Relaxed structures: TiMoAl6

A uniaxial stress strained TiMoAl6 along [001]. Positive strain is tensile. The atoms and the rest of the lattice relaxed, so that the only stress is the imposed one.

TiMoAl6 (P4/mmm), -1% uniaxial strain along [001], relaxed in PBE (VASP):
{"group": "P4/mmm", "cell": {"a": 3.82, "c": 8.399}, "sites": [["Al", "1b", 0, 0, 0.5], ["Al", "1c", 0.5, 0.5, 0], ["Al", "4i", 0, 0.5, 0.2515], ["Mo", "1a", 0, 0, 0], ["Ti", "1d", 0.5, 0.5, 0.5]]}

TiMoAl6 (P4/mmm), +1% uniaxial strain along [001], relaxed in PBE (VASP):
{"group": "P4/mmm", "cell": {"a": 3.808, "c": 8.569}, "sites": [["Al", "1b", 0, 0, 0.5], ["Al", "1c", 0.5, 0.5, 0], ["Al", "4i", 0, 0.5, 0.2514], ["Mo", "1a", 0, 0, 0], ["Ti", "1d", 0.5, 0.5, 0.5]]}

TiMoAl6 (P4/mmm), +2% uniaxial strain along [001], relaxed in PBE (VASP):
{"group": "P4/mmm", "cell": {"a": 3.802, "c": 8.654}, "sites": [["Al", "1b", 0, 0, 0.5], ["Al", "1c", 0.5, 0.5, 0], ["Al", "4i", 0, 0.5, 0.2513], ["Mo", "1a", 0, 0, 0], ["Ti", "1d", 0.5, 0.5, 0.5]]}

TiMoAl6 (P4/mmm), +2% uniaxial strain along [001], other dimensions held, relaxed in PBE (VASP):
{"group": "P4/mmm", "cell": {"a": 3.814, "c": 8.654}, "sites": [["Al", "1b", 0, 0, 0.5], ["Al", "1c", 0.5, 0.5, 0], ["Al", "4i", 0, 0.5, 0.2512], ["Mo", "1a", 0, 0, 0], ["Ti", "1d", 0.5, 0.5, 0.5]]}
